Relaxed structures: SrHfSe6

One point defect at a time was put into a sheet of SrHfSe6: Hf-on-Sr antisite; Se vacancy (13-fold site); Se vacancy (4-fold site). The perfect cell has 32 atoms. Its lattice was held, and the atoms relaxed.

A neutral Hf-on-Sr antisite in a sheet of SrHfSe6, 32-atom cell, relaxed in PBE:
32
Lattice="7.8364 0 0 0 7.8364 0 0 0 21.5058" pbc="T T F"
Se 3.918 2.036 6.46
Se 2.036 3.918 6.46
Se 5.8 3.918 6.46
Se 3.918 5.8 6.46
Se 1.842 0 6.722
Se 5.994 0 6.722
Se 0 1.842 6.722
Se 0 5.994 6.722
Sr 3.918 0 9.012
Sr 0 3.918 9.012
Sr 3.918 3.918 9.002
Hf 0 0 9.157
Se 1.843 1.843 10.138
Se 5.993 1.843 10.138
Se 1.843 5.993 10.138
Se 5.993 5.993 10.138
Se 0 0 12.06
Se 3.918 0 12.117
Se 0 3.918 12.117
Se 3.918 3.918 12.082
Hf 1.954 1.954 12.96
Hf 5.882 1.954 12.96
Hf 1.954 5.882 12.96
Hf 5.882 5.882 12.96
Se 1.96 0 15.022
Se 5.877 0 15.022
Se 0 1.96 15.022
Se 3.918 1.966 15.041
Se 1.966 3.918 15.041
Se 5.87 3.918 15.041
Se 0 5.877 15.022
Se 3.918 5.87 15.041

A neutral Se vacancy (13-fold site) in a sheet of SrHfSe6, 32-atom cell, relaxed in PBE:
31
Lattice="7.8364 0 0 0 7.8364 0 0 0 21.5058" pbc="T T F"
Se 1.964 0 6.401
Se 5.873 0 6.401
Se 0 1.964 6.401
Se 0 5.873 6.401
Se 3.918 1.966 6.451
Se 1.966 3.918 6.451
Se 5.87 3.918 6.451
Se 3.918 5.87 6.451
Sr 0 0 8.951
Sr 3.918 0 9.025
Sr 0 3.918 9.025
Sr 3.918 3.918 9.094
Se 1.89 1.89 10.365
Se 5.946 1.89 10.365
Se 1.89 5.946 10.365
Se 5.946 5.946 10.365
Se 3.918 0 12.16
Se 0 3.918 12.16
Se 3.918 3.918 12.19
Hf 2.099 2.099 13.023
Hf 5.737 2.099 13.023
Hf 2.099 5.737 13.023
Hf 5.737 5.737 13.023
Se 1.942 0 14.864
Se 5.895 0 14.864
Se 0 1.942 14.864
Se 0 5.895 14.864
Se 3.918 1.981 15.182
Se 1.981 3.918 15.182
Se 5.856 3.918 15.182
Se 3.918 5.856 15.182

A neutral Se vacancy (4-fold site) in a sheet of SrHfSe6, 32-atom cell, relaxed in PBE:
31
Lattice="7.8364 0 0 0 7.8364 0 0 0 21.5058" pbc="T T F"
Se 5.877 0 6.216
Se 1.959 3.918 6.204
Se 3.961 2.012 6.432
Se 7.793 2.012 6.432
Se 5.877 3.918 6.423
Se 3.961 5.825 6.432
Se 7.793 5.825 6.432
Sr 3.951 0 8.993
Sr 7.803 0 8.993
Sr 0.005 3.918 9.024
Sr 3.913 3.918 9.024
Se 1.959 1.937 10.243
Se 1.959 5.9 10.243
Se 5.877 1.96 10.275
Se 5.877 5.877 10.275
Se 0 0 12.175
Se 3.919 0 12.175
Se 0.012 3.918 12.183
Se 3.907 3.918 12.183
Hf 1.959 1.959 12.999
Hf 5.877 1.955 13.01
Hf 1.959 5.877 12.999
Hf 5.877 5.882 13.01
Se 5.877 0 15.146
Se 5.877 3.918 15.144
Se 1.959 0 15.153
Se 0.013 1.959 15.15
Se 3.905 1.959 15.15
Se 1.959 3.918 15.161
Se 0.013 5.877 15.15
Se 3.905 5.877 15.15
